Monoclinic Sr4PN3 from first principles

Sr4PN3 was derived from SrN (C2/m) by replacing 25% of the N by P in an ordered pattern.

How was it computed?
r2SCAN: meta-GGA DFT, gave the structure
HSE06: hybrid DFT, relaxed for itself
PBEsol: plane-wave DFT, relaxed for itself

Computing times, on virtual CPUs of a shared AMD EPYC server
Method | k-points | One run
r2SCAN | 10×10×5 | 3.3 min on 1 CPU
PBEsol | 10×10×5 | 1.7 min on 1 CPU
r2SCAN+SOC | 10×10×5 | 2 min on 4 CPUs
HSE06 | 8×8×4 | 1.7 min on 6 CPUs
HISS | 8×8×4 | 81 s on 6 CPUs
One run is the wall time to compute the 8-atom cell from scratch, at fixed geometry with those k-points, plus any analysis of its bands, orbitals and charges, which differs between methods.

The formation energy's elemental references include orthorhombic P. HSE06 tends to make a metal's bands too wide and its moments too large, so a GGA is often nearer to measurement. The density of states is a broadened average over interpolated bands, and can be 20% or more from the value at the Fermi level itself.

Where are the atoms?
Monoclinic, Cm (No. 8), with a = 13.523 Å, b = 4.026 Å, c = 7.379 Å, β = 98.4°
P 2a (0.7374, 0, 0.246)
N 2a (0.2606, 0, 0.753), 2a (0.5201, 0, 0.574), 2a (0.4708, 0, 0.423)
Sr 2a (0.8599, 0, 0.616), 2a (0.1337, 0, 0.435), 2a (0.6570, 0, 0.855), 2a (0.3605, 0, 0.098)

What does the calculation predict?
Property | Method and value
Formation energy (eV/atom) | r2SCAN gives −0.723, HSE06 gives −0.529, PBEsol gives −0.662
Volume per atom (Å³) | r2SCAN gives 24.84, HSE06 gives 25.41, PBEsol gives 23.78
Bulk modulus (GPa) | PBEsol gives 34
Density of states within 0.4 eV of E_F (states/eV per atom) | r2SCAN gives 0.52, HSE06 gives 0.37, PBEsol gives 0.55
Shear modulus (GPa) | PBEsol gives 21
Debye temperature from elasticity (K) | PBEsol gives 275

It has no band gap in r2SCAN. It has none in HSE06 either.

What is known of its stability?
At 0 K, r2SCAN finds no imaginary vibration at the zone centre.